Magnetic moments of Sr5Cr2V3O14 (P1)

The starting structure is that of Ba5V5O14 (P-3m1), with the V on one of its sites replaced by Cr, and Ba replaced by Sr.

Method
VASP relaxed the atoms and the lattice in PBE+U, with PBE PAW potentials (O, V_pv, Cr_pv, Sr_sv), a 520 eV cutoff, Gaussian smearing of 0.05 eV, U = 3.25 eV on V d, U = 3.7 eV on Cr d and 5×5×2 k-points along the computed cell's own vectors. r2SCAN was run once at that geometry, with no U, from the same starting spins. Its potential for Cr has the 3p shell in the core. The spins are collinear and spin–orbit coupling is left out, so no moment has an orbital part. An atom's moment is the part within a sphere round it, so the atoms' moments needn't add up to the cell's. In a test, such moments on V to Ni lay typically 0.2 to 0.4 μB from measured ordered moments. In a test, a search of spin orders like the one below ended with antiparallel spins for three in four known antiferromagnets, and with parallel ones for seven in eight ferromagnets.

Computing times, on virtual CPUs of a shared Intel Xeon server
Method | k-points | Work | Runs | Total CPU time
PBE+U (VASP) | 5×5×2 | 1 cell of 24 atoms, relaxed | 36 | 41 h
r2SCAN (VASP) | 5×5×2 | 1 cell of 24 atoms, fixed geometry | 1 | 3 h
A total includes any relaxation, mostly from another method's geometry, and further runs for band edges, spin states, other properties or references, whose cells and meshes can differ.

The PBE+U formation energy is against the pure elements, each relaxed by the same method but with no U on V or Cr. It includes the fitted corrections of Wang et al. (2021) that the Materials Project uses: −0.687 eV for each O, −1.700 eV for each V and −1.999 eV for each Cr. In a test on known compounds, such values lay typically 0.05 eV per atom from measured enthalpies, and over 0.18 in one case of ten. It doesn't show whether the crystal is stable against other compounds.

Structure
The crystal is triclinic (P1). Its 24-atom cell in extended XYZ format, in Å:
24
Lattice="5.6875 0.0085 0.0364 -2.8364 4.952 -0.0213 0.0757 -0.0075 11.8332" pbc="T T T"
O 4.245 0.468 10.541
O 3.215 3.41 10.569
O 1.198 1.061 10.556
O 1.678 3.915 1.36
O -0.367 1.519 1.351
O -1.372 4.477 1.301
O 4.24 0.644 3.974
O 3.072 3.286 3.82
O 1.389 0.996 3.753
O 1.764 3.874 7.952
O -0.283 3.434 5.629
O 2.628 1.685 6.129
O -0.12 1.56 7.967
O -1.109 4.377 8.149
V 5.724 0.008 11.862
V 2.871 1.648 4.451
V 0.137 3.272 7.325
Cr -2.759 4.922 9.224
Cr 2.848 4.955 2.581
Sr 2.799 1.66 0.663
Sr 0.037 3.321 11.013
Sr 2.931 1.636 8.764
Sr -0.01 3.302 3.058
Sr -2.47 4.853 5.996

Spin moments in μB, in the same order of atoms:
PBE+U: −0.02 −0.02 −0.02 −0.02 −0.02 −0.02 −0.01 −0.01 −0.01 −0.02 −0.03 0.00 0.00 0.01 1.87 0.06 0.98 2.94 2.91 0.00 0.00 0.00 0.00 0.00
r2SCAN: 0.00 0.00 0.00 0.00 0.00 0.00 −0.01 −0.01 −0.01 −0.01 −0.03 0.00 0.01 0.02 1.76 0.16 0.94 2.88 2.83 0.00 0.01 0.00 0.00 0.00

Results
Net spin moment of the 24-atom cell: PBE+U gives 9.00 μB, r2SCAN gives 9.01 μB
Formation energy: PBE+U gives −2.821 eV/atom
Volume: PBE+U gives 13.90 Å³ per atom

In PBE+U the state given has parallel spins, and a gap at the computed k-points. Its spins started with sizes of 3 μB on V and 4 μB on Cr. The crystal was first relaxed from a start with parallel spins, and two other patterns of signs were then tried at that geometry. The first state was taken further. The nearest other had antiparallel spins that don't cancel, with a net moment of 7.92 μB for this cell, and lay 1 meV per atom of Cr or V above it. So small a difference leaves the true order open. While the symmetry was kept, the lowest of these states had partly filled d levels and no gap. So it was relaxed again with no symmetry, which lets the d orbitals fill otherwise. That lowered it by 29 meV per atom, and gave the structure and values here. The orders weren't compared again. Any distortions of under 0.02 Å were then averaged out. The crystal started in the space group P-3m1 and ended in P1. That change may belong to this one state at 0 K, and need not be seen in a sample.